Crystal record: BaCa2Si6 (R-3m)

This crystal was built from BaSi2 (P6/mmm) by replacing 66.7% of the Ba by Ca in an ordered pattern.

Method
Our DFT code relaxed the cell in PBEsol, with our DFT code's soft PAW datasets, plane waves to 420 eV, Gaussian smearing of 0.1 eV. A copy was also relaxed with the hybrid HSE06 (our DFT code), the machine-learned potential PET-OMat-S and r2SCAN (our DFT code).

Computing times, on virtual CPUs of a shared AMD EPYC server
Method | k-points | One run
PBEsol (our DFT code) | 5×5×5 | 12 s on 1 CPU
r2SCAN (our DFT code) | 5×5×5 | 12 s on 1 CPU
HSE06 (our DFT code) | 5×5×5 | 73 s on 2 CPUs
RPA@r2SCAN (VASP) | n/a | not given
PET-OMat-S | n/a | 3.5 s on 1 CPU
One run is the wall time to compute the 9-atom cell from scratch, at fixed geometry with those k-points, plus any analysis of its bands, orbitals and charges, which differs between methods. The RPA's time for a cell covers about twenty starts of its program, on the primitive cell and several k-meshes, which count as one run.

A machine-learned potential finds that this structure, once disturbed, distorts and gains at least 15 meV per atom. HSE06 tends to make a metal's bands too wide and its moments too large, so a GGA is often nearer to measurement. The density of states is a broadened average over interpolated bands, and can be 20% or more from the value at the Fermi level itself.

Structure
{"space_group": "R-3m (No. 166, hexagonal axes)", "abc_angstrom": [7.033, 7.033, 13.62], "angles": [90, 90, 120], "sites": [["Si", "18f", 0, 0.3319, 0], ["Ca", "6c", 0, 0, 0.1681], ["Ba", "3b", 0, 0, 0.5]]}

Stability
At 0 K, PBEsol finds it unstable against strain. The RPA's numerical error is about 5 meV per atom in a crystal with a clear gap and 15 in one without, or at times three times that, so it doesn't resolve smaller differences. In RPA@r2SCAN (VASP), at the PBEsol geometry and so with some strain energy, this crystal's formation energy from the elements is −0.214 eV/atom.

Properties
Formation energy (eV/atom): PBEsol gives −0.351, HSE06 gives −0.243, PET-OMat-S gives −0.286, r2SCAN gives −0.317
Volume per atom (Å³): PBEsol gives 21.61, HSE06 gives 22.19, PET-OMat-S gives 22.77, r2SCAN gives 22.32
Density of states within 0.4 eV of E_F (states/eV per atom): PBEsol gives 0.51, HSE06 gives 0.40, r2SCAN gives 0.47

It has no band gap in PBEsol, and the states at the Fermi level are mainly Si p and Si s. It has none in HSE06 either.